Relaxed structures: InScGaAlO6

In InScGaAlO6, every O atom was replaced by S or Se. Each began in the structure of InScGaAlO6, and the atoms and the lattice relaxed within its symmetry.

InScGaAlS6 (R3), relaxed in PBEsol (VASP):
{"group": "R3", "cell": {"a": 6.266, "c": 17.093}, "sites": [["Al", "3a", 0, 0, 0.8433], ["Ga", "3a", 0, 0, 0.15], ["In", "3a", 0, 0, 0.6407], ["S", "9b", 0.0048, 0.3073, 0.7565], ["S", "9b", 0.0437, 0.6955, 0.9153], ["Sc", "3a", 0, 0, 0.3504]]}

InScGaAlSe6 (R3), relaxed in PBEsol (VASP):
{"group": "R3", "cell": {"a": 6.605, "c": 17.996}, "sites": [["Al", "3a", 0, 0, 0.1569], ["Ga", "3a", 0, 0, 0.8497], ["In", "3a", 0, 0, 0.3582], ["Sc", "3a", 0, 0, 0.65], ["Se", "9b", 0.0163, 0.6393, 0.4176], ["Se", "9b", 0.0294, 0.3598, 0.9108]]}
